In2CrTeO8 (Cmmm)

The starting structure is a calculated one from the Alexandria database (agm004900924).

Method
The geometry is from r2SCAN (our DFT code, 500 eV cutoff) under symmetry constraints. Single-point runs followed with the hybrid HSE06 (our DFT code). Values from PBEsol (our DFT code) follow a separate relaxation.

Computing times, on virtual CPUs of a shared AMD EPYC server
Method | k-points | One run
r2SCAN (our DFT code) | 7×7×5 | 81 s on 1 CPU
r2SCAN (VASP) | 7×7×5 | not given
PBEsol (our DFT code) | 7×7×5 | 66 s on 1 CPU
r2SCAN+rVV10 (our DFT code) | 7×7×5 | 54 s on 1 CPU
MS0 (VASP) | 7×7×5 | not given
HSE06 (our DFT code) | 4×4×3 | 72 s on 2 CPUs
PBEsol+DMFT (w2dynamics) | 8×8×6 | not given
One run is the wall time to compute the 12-atom cell from scratch, at fixed geometry with those k-points, plus any analysis of its bands, orbitals and charges, which differs between methods. DMFT's k-points and times are for primitive cells, which can have fewer atoms, and one run covers its bands and all the iterations of its loop.

Spin-orbit coupling is left out of the properties listed below, though the crystal holds Te. Bulk In2CrTeO8 was computed with parallel spins. At its relaxed geometry under PBEsol, the lower of two antiparallel starts ends within 15 meV per magnetic atom, so the true order is left open.

Structure
data_In2CrTeO8
_symmetry_space_group_name_H-M 'Cmmm'
_symmetry_Int_Tables_number 65
_cell_length_a 6.569
_cell_length_b 6.861
_cell_length_c 6.245
_cell_angle_alpha 90
_cell_angle_beta 90
_cell_angle_gamma 90
loop_
_atom_site_label
_atom_site_fract_x
_atom_site_fract_y
_atom_site_fract_z
O1 0.2216 0 0
O2 0.2103 0 0.5
O3 0 0.3207 0.2566
Cr1 0 0.5 0
In1 0 0 0.2448
Te1 0 0.5 0.5

Properties
Band gap (eV): r2SCAN gives 0.31, HSE06 gives 2.04, PBEsol gives 0.00
Formation energy (eV/atom): r2SCAN gives −1.640, PBEsol gives −1.467
Spin moment per atom (μB): r2SCAN gives 0.17, HSE06 gives 0.17, PBEsol gives 0.17
Volume per atom (Å³): r2SCAN gives 11.73, PBEsol gives 11.75
Bulk modulus (GPa): PBEsol gives 180

In r2SCAN the valence edge is mainly O p and Cr d; the conduction edge is mainly Cr d and O p. Dynamical mean-field theory (PBEsol+DMFT in w2dynamics; U = 5.7 eV and J = 0.7 eV on Cr d; a static U of 8 eV on O p and 2 eV on Te p) describes the paramagnet at 600 K. Such results depend on U and J, and some true Mott insulators stay metals. The paramagnet is a bad metal with frozen moments, and no quasiparticles at the Fermi level. It has unscreened d moments of up to 2.0 μB.

Stability
At 0 K, PBEsol finds no imaginary vibration at the zone centre.